Relaxed structures: NaBa3Ta2O9

In NaBa3Ta2O9, one O atom in 18 (next to 2 Ta) was replaced by N, F or S. All runs used one cell of 30 atoms, in which the atoms and the lattice relaxed.

NaBa3Ta2O9 (P-3m1), relaxed in PBEsol:
{"group": "P-3m1", "cell": {"a": 5.844, "c": 7.277}, "sites": [["Ba", "1b", 0, 0, 0.5], ["Ba", "2d", "1/3", "2/3", 0.1552], ["Na", "1a", 0, 0, 0], ["O", "3f", 0, 0.5, 0.5], ["O", "6i", 0.1763, 0.3527, 0.8125], ["Ta", "2d", "1/3", "2/3", 0.6677]]}

N substituting for O (next to 2 Ta) in NaBa3Ta2O9 (P-3m1), 1 in 18, relaxed in PBEsol:
{"group": "C2/m", "cell": {"a": 10.28, "b": 5.841, "c": 14.511, "beta": 90.54}, "sites": [["Ba", "2a", 0, 0, 0], ["Ba", "2c", 0, 0, 0.5], ["Ba", "4i", 0.1582, 0.5, 0.1807], ["Ba", "4i", 0.1693, 0.5, 0.6612], ["N", "2b", 0, 0.5, 0], ["Na", "4i", 0.0016, 0, 0.7504], ["O", "2d", 0, 0.5, 0.5], ["O", "4e", 0.25, 0.25, 0], ["O", "4f", 0.25, 0.25, 0.5], ["O", "4i", 0.1853, 0, 0.6625], ["O", "4i", 0.1937, 0, 0.1707], ["O", "8j", 0.0655, 0.27, 0.859], ["O", "8j", 0.0824, 0.2651, 0.3443], ["Ta", "4i", 0.164, 0.5, 0.4148], ["Ta", "4i", 0.1739, 0.5, 0.9163]]}

N substituting for O (next to 2 Ta) in NaBa3Ta2O9 (P-3m1), 1 in 18, relaxed in r2SCAN:
{"group": "C2/m", "cell": {"a": 10.338, "b": 5.876, "c": 14.578, "beta": 90.29}, "sites": [["Ba", "2a", 0, 0, 0], ["Ba", "2c", 0, 0, 0.5], ["Ba", "4i", 0.1605, 0.5, 0.1806], ["Ba", "4i", 0.1681, 0.5, 0.6626], ["N", "2b", 0, 0.5, 0], ["Na", "4i", 0.0009, 0, 0.7498], ["O", "2d", 0, 0.5, 0.5], ["O", "4e", 0.25, 0.25, 0], ["O", "4f", 0.25, 0.25, 0.5], ["O", "4i", 0.1841, 0, 0.6611], ["O", "4i", 0.1899, 0, 0.1678], ["O", "8j", 0.0701, 0.2713, 0.8573], ["O", "8j", 0.0851, 0.2666, 0.3442], ["Ta", "4i", 0.1648, 0.5, 0.415], ["Ta", "4i", 0.1751, 0.5, 0.9162]]}

N substituting for O (next to 2 Ta) in NaBa3Ta2O9 (P-3m1), 1 in 18, relaxed in HSE06:
{"group": "C2/m", "cell": {"a": 10.407, "b": 5.881, "c": 14.622, "beta": 90.78}, "sites": [["Ba", "2a", 0, 0, 0], ["Ba", "2c", 0, 0, 0.5], ["Ba", "4i", 0.1564, 0.5, 0.1859], ["Ba", "4i", 0.1714, 0.5, 0.656], ["N", "2b", 0, 0.5, 0], ["Na", "4i", 0.0017, 0, 0.7488], ["O", "2d", 0, 0.5, 0.5], ["O", "4e", 0.25, 0.25, 0], ["O", "4f", 0.25, 0.25, 0.5], ["O", "4i", 0.1879, 0, 0.6616], ["O", "4i", 0.1979, 0, 0.1705], ["O", "8j", 0.0608, 0.2778, 0.8666], ["O", "8j", 0.0836, 0.2678, 0.3441], ["Ta", "4i", 0.1632, 0.5, 0.4144], ["Ta", "4i", 0.1776, 0.5, 0.9176]]}

F substituting for O (next to 2 Ta) in NaBa3Ta2O9 (P-3m1), 1 in 18, relaxed in PBEsol:
30
Lattice="5.8115 -0.0052 -0.0052 -2.9102 5.109 -0.0202 -0.0128 -0.0655 14.6462" pbc="T T T"
Na -0.015 0.063 0.002
Ba -0.017 3.455 1.023
O 1.522 1.127 1.31
O 4.254 1.056 1.349
O 2.944 3.524 1.536
Ta 2.894 1.887 2.367
F -0.056 4.919 3.362
Ba -0.014 0.046 3.659
O 1.448 2.413 3.778
O 4.333 2.387 3.801
Ta -0.017 3.301 4.99
O -1.37 4.39 5.739
O 1.333 4.421 5.699
Ba 2.888 1.602 6.22
O 0.012 1.97 6.263
Na 2.878 5.02 7.302
O 2.84 3.055 8.506
Ba -0.03 3.35 8.603
O 1.508 0.648 8.839
O 4.246 0.689 8.804
Ta 2.875 1.613 9.75
O -1.49 2.594 10.901
O 1.423 2.558 10.921
Ba 2.873 5.038 10.989
O 2.905 0.014 11.158
Ta -0.032 3.337 12.211
O -0.084 1.653 13.117
O -1.397 4.049 13.34
Ba 2.877 1.642 13.43
O 1.35 3.981 13.359

S substituting for O (next to 2 Ta) in NaBa3Ta2O9 (P-3m1), 1 in 18, relaxed in PBEsol:
30
Lattice="5.8685 -0.0037 -0.0074 -2.9374 5.1535 -0.0683 -0.0187 -0.2073 14.9225" pbc="T T T"
Ba -0.02 3.576 0.883
O 2.754 3.532 1.246
O 1.646 0.932 1.305
O 4.372 1.221 1.272
Ta 2.928 1.967 2.233
Ba 0.047 0.098 3.364
O 1.435 2.535 3.643
O -1.507 2.662 3.625
S 3 -0.024 3.871
Ta -0.029 2.985 5.194
O -0.142 1.221 5.728
O 1.331 3.556 6.349
O -1.357 3.69 6.309
Ba 2.943 1.52 6.553
Na 2.909 4.892 7.426
O 1.486 0.96 8.844
Ba -0.018 3.31 8.76
O 4.228 0.728 8.861
O 3.058 3.239 9.032
Ta 2.912 1.585 9.959
O -0.134 4.983 11.066
Ba -0.026 -0.127 11.191
O 4.433 2.291 11.226
O 1.488 2.483 11.207
Ta -0.024 3.327 12.378
O -1.481 4.013 13.408
O 1.254 4.344 13.373
O 0.174 1.82 13.536
Ba 2.918 1.606 13.58
Na -0.023 -0.04 14.799
